Relaxed structures: Mg10CdPb

Films of Mg10CdPb with (10-10) faces were cut to different thicknesses. Each has the bulk's composition, and bare surfaces. The in-plane lattice was held at the bulk's, and all atoms relaxed.

The (10-10) surface of Mg10CdPb (P-62m), 4.8 Å film, relaxed in PBEsol (VASP):
12
Lattice="5.5113 0 0 0 10.2757 0 0 0 16.183" pbc="T T F"
Mg 0.109 0 6.502
Mg 1.81 2.705 6.54
Mg 5.406 5.138 6.508
Mg 1.81 7.571 6.54
Pb 2.866 0 8.091
Mg 4.569 2.593 8.091
Cd 2.796 5.138 8.091
Mg 4.569 7.682 8.091
Mg 1.81 2.705 9.643
Mg 1.81 7.571 9.643
Mg 0.109 0 9.681
Mg 5.406 5.138 9.675

The (10-10) surface of Mg10CdPb (P-62m), 9.5 Å film, relaxed in PBEsol (VASP):
24
Lattice="5.5113 0 0 0 10.2757 0 0 0 20.9575" pbc="T T F"
Mg 4.601 5.138 6.169
Mg 0.324 0 6.62
Mg 1.678 3.435 6.629
Mg 1.678 6.84 6.629
Pb 2.942 0 7.994
Mg 4.586 2.584 7.989
Mg 4.586 7.692 7.989
Cd 3.035 5.138 8.623
Mg 0.248 5.138 9.396
Mg 0.086 0 9.73
Mg 1.897 2.57 9.698
Mg 1.897 7.706 9.698
Mg 2.841 0 11.228
Mg 4.653 2.57 11.259
Mg 4.653 7.706 11.259
Mg 3.003 5.138 11.561
Cd 0.279 5.138 12.334
Pb 0.187 0 12.964
Mg 1.83 2.584 12.968
Mg 1.83 7.692 12.968
Mg 3.08 0 14.337
Mg 4.433 3.435 14.329
Mg 4.433 6.84 14.329
Mg 1.845 5.138 14.789

The (10-10) surface of Mg10CdPb (P-62m), 14.3 Å film, relaxed in PBEsol (VASP):
36
Lattice="5.5113 0 0 0 10.2757 0 0 0 25.7319" pbc="T T F"
Mg 5.187 5.138 6.435
Mg 0.114 0 6.481
Mg 1.727 2.845 6.612
Mg 1.727 7.431 6.612
Pb 2.82 0 7.896
Mg 4.551 2.592 8.057
Mg 4.551 7.684 8.057
Cd 2.815 5.138 8.244
Mg 0.024 0 9.646
Mg 0.069 5.138 9.642
Mg 1.859 2.573 9.698
Mg 1.859 7.703 9.698
Mg 2.801 0 11.228
Mg 4.626 2.614 11.284
Mg 2.809 5.138 11.311
Mg 4.626 7.662 11.284
Pb 0.04 0 12.866
Mg 1.87 2.599 12.866
Cd 0.069 5.138 12.866
Mg 1.87 7.677 12.866
Mg 4.626 2.614 14.448
Mg 2.809 5.138 14.421
Mg 4.626 7.662 14.448
Mg 2.801 0 14.504
Mg 1.859 2.573 16.034
Mg 1.859 7.703 16.034
Mg 0.024 0 16.086
Mg 0.069 5.138 16.09
Cd 2.815 5.138 17.488
Mg 4.551 2.592 17.675
Mg 4.551 7.684 17.675
Pb 2.82 0 17.836
Mg 1.727 2.845 19.12
Mg 1.727 7.431 19.12
Mg 0.114 0 19.251
Mg 5.187 5.138 19.297
